Rb2N2F (C2/m)

Rb2N2F was modelled from K2N2F (C2/m) by replacing K by Rb.

The geometry is from r2SCAN (VASP, 520 eV cutoff) under symmetry constraints. Values from the machine-learned potential PET-MAD-S 1.6 follow a separate relaxation.

Computing times, on virtual CPUs of a shared Intel Xeon server
Method | k-points | One run
r2SCAN (VASP) | 12×12×6 | 4.2 min on 8 CPUs
PET-MAD-S 1.6 | n/a | under 1 s on 1 CPU
One run is the wall time to compute the 5-atom cell from scratch, at fixed geometry with those k-points, plus any analysis of its bands, orbitals and charges, which differs between methods.

Optical values are for the mean permittivity over polarisations, from direct transitions, broadened by 0.1 eV or more, and lack excitons, local fields and phonons. They have a k-mesh of their own (20×20×10), which can leave them a few per cent off. Free electrons have Gaussian fillings of 0.2 eV here, and an assumed damping of 0.1 eV. In tests on transparent crystals, the index at 589 nm was typically 11% too high in PBEsol and 6% too high in r2SCAN. In tests on known metals, the reflectance of orange or red light was typically 5 points off, but up to 30 in coloured ones such as copper and gold. In tests on known crystals, the index and extinction at 193 nm were typically 0.1 off, and at times 0.6. The density of states is a broadened average over interpolated bands, and can be 20% or more from the value at the Fermi level itself.

Formation energy (eV/atom): r2SCAN gives −1.257, PET-MAD-S 1.6 gives −1.269
Volume per atom (Å³): r2SCAN gives 21.49, PET-MAD-S 1.6 gives 21.46
Reflectance at 589 nm (%): r2SCAN gives 0.4
Refractive index at 589 nm: r2SCAN gives 1.09
Extinction coefficient at 193 nm: r2SCAN gives 0.06
Bulk modulus (GPa): PET-MAD-S 1.6 gives 23
Density of states at E_F (states/eV per atom): r2SCAN gives 0.48

It has no band gap in r2SCAN, and the states at the Fermi level are mainly N p. The hybrid HSE06 in the program VASP has no result, as it failed a test of convergence.

At 0 K, PET-MAD-S 1.6 finds no imaginary vibration in a supercell of 20 atoms.

data_Rb2N2F
_symmetry_space_group_name_H-M 'C2/m'
_symmetry_Int_Tables_number 12
_cell_length_a 7.314
_cell_length_b 3.999
_cell_length_c 7.941
_cell_angle_alpha 90
_cell_angle_beta 112.31
_cell_angle_gamma 90
loop_
_atom_site_label
_atom_site_fract_x
_atom_site_fract_y
_atom_site_fract_z
N1 0.4525 0 0.5451
F1 0 0 0
Rb1 0.7525 0 0.2147